Relaxed structures: In2Ga2PAs3

One point defect at a time was put into In2Ga2PAs3: As vacancy (next to 4 Ga); H interstitial. The perfect cell has 32 atoms. Its lattice was held, and the atoms relaxed.

In2Ga2PAs3 (R3m), relaxed in PBEsol (VASP):
{"group": "R3m", "cell": {"a": 4.119, "c": 40.451}, "sites": [["As", "3a", 0, 0, 0.434], ["As", "3a", 0, 0, 0.6875], ["As", "3a", 0, 0, 0.9414], ["Ga", "3a", 0, 0, 0.0019], ["Ga", "3a", 0, 0, 0.7483], ["In", "3a", 0, 0, 0.2502], ["In", "3a", 0, 0, 0.4992], ["P", "3a", 0, 0, 0.1875]]}

A neutral As vacancy (next to 4 Ga) in In2Ga2PAs3 (R3m), 32-atom cell, spin-polarized, relaxed in PBEsol (VASP):
31
Lattice="8.2371 0 0 4.1186 -7.1335 0 0 -4.7557 -13.4838" pbc="T T T"
Ga 8.237 -4.802 -13.417
Ga 2.244 -8.181 -13.121
Ga 5.994 -8.181 -13.121
As 6.124 -10.667 -12.599
As 10.351 -10.667 -12.599
As 8.237 -7.147 -12.613
Ga 4.119 -7.398 -10.759
Ga 8.237 -7.108 -10.163
Ga 2.085 -3.698 -10.138
Ga 6.153 -3.698 -10.138
As 4.119 -9.619 -9.494
As 2.178 -6.094 -9.502
As 6.06 -6.094 -9.502
As 8.237 -9.542 -9.436
In 4.119 -9.517 -6.842
In 2.087 -5.984 -6.829
In 6.151 -5.984 -6.829
In 4.119 -2.406 -6.804
P 8.237 -4.772 -5.954
P 6.177 -8.354 -5.899
P 10.298 -8.354 -5.899
P 4.119 -4.773 -5.887
In 8.237 -4.645 -3.354
In 2.029 -1.215 -3.354
In 6.209 -1.215 -3.354
In 4.119 -4.667 -3.346
As 4.119 -7.081 -2.378
As 8.237 -7.093 -2.44
As 2.087 -3.532 -2.184
As 6.151 -3.532 -2.184
Ga 8.237 -6.632 -0.078

A neutral H interstitial in In2Ga2PAs3 (R3m), 32-atom cell, relaxed in PBEsol (VASP):
33
Lattice="8.2371 0 0 4.1186 -7.1335 0 0 -4.7557 -13.4838" pbc="T T T"
Ga 2.091 -8.302 -13.378
Ga 6.231 -8.292 -13.363
Ga 0.033 -4.74 -13.379
Ga 4.152 -4.736 -13.375
As 6.213 -10.675 -12.658
As 10.329 -10.682 -12.651
As 4.159 -7.115 -12.657
As 8.279 -7.11 -12.638
Ga 6.196 -10.651 -10.209
Ga 10.311 -10.691 -10.199
Ga 4.17 -7.139 -10.208
Ga 8.256 -7.122 -10.202
As 4.131 -9.503 -9.451
As 2.102 -5.919 -9.532
As 8.261 -9.496 -9.436
As 6.204 -5.931 -9.434
In 9.885 -6.183 -7.016
In 4.137 -9.498 -6.84
In 8.218 -9.468 -6.818
In 6.215 -5.979 -6.816
P 10.313 -8.366 -5.884
P 6.17 -8.325 -5.887
H 3.181 -5.313 -5.938
P 8.216 -4.715 -5.883
P 4.414 -4.587 -5.7
In 6.192 -8.314 -3.349
In 10.32 -8.249 -3.344
In 8.313 -4.768 -3.342
In 4.265 -4.672 -3.156
As 4.159 -7.1 -2.347
As 8.242 -7.128 -2.346
As 2.111 -3.547 -2.345
As 6.341 -3.471 -2.31
